Sc4ZrN (C2/c)

Sc4ZrN was derived from Sc4ZrO (C2/c) by replacing O by N.

Method
Structure relaxed by r2SCAN in the program VASP. Relaxed separately: PBEsol (VASP) and the machine-learned potential MACE-MPA-0.

Computing times, on virtual CPUs of a shared Intel Xeon server
Method | k-points | One run
r2SCAN (VASP) | 7×7×6 | 5.6 min on 16 CPUs
PBEsol (VASP) | 7×7×6 | 2.8 min on 12 CPUs
MACE-MPA-0 | n/a | under 1 s on 1 CPU
One run is the wall time to compute the 12-atom cell from scratch, at fixed geometry with those k-points, plus any analysis of its bands, orbitals and charges, which differs between methods.

The density of states is a broadened average over interpolated bands, and can be 20% or more from the value at the Fermi level itself.

Structure
data_Sc4ZrN
_symmetry_space_group_name_H-M 'C2/c'
_symmetry_Int_Tables_number 15
_cell_length_a 14.549
_cell_length_b 5.691
_cell_length_c 6.1
_cell_angle_alpha 90
_cell_angle_beta 106.05
_cell_angle_gamma 90
loop_
_atom_site_label
_atom_site_fract_x
_atom_site_fract_y
_atom_site_fract_z
N1 0.25 0.25 0
Sc1 0.3984 0.3934 0.0654
Sc2 0.2974 0.0594 0.3373
Zr1 0 0.3863 0.25

Properties
Method | Formation energy (eV/atom) | Volume per atom (Å³) | Bulk modulus (GPa) | Density of states within 0.4 eV of E_F (states/eV per atom)
r2SCAN | −0.668 | 20.22 | n/a | 1.06
PBEsol | −0.642 | 19.37 | n/a | 1.14
MACE-MPA-0 | −0.587 | 19.93 | 72 | n/a

It has no band gap in r2SCAN, and the states at the Fermi level are mainly Sc d.

Stability
At 0 K, MACE-MPA-0 finds no imaginary vibration in a supercell of 24 atoms.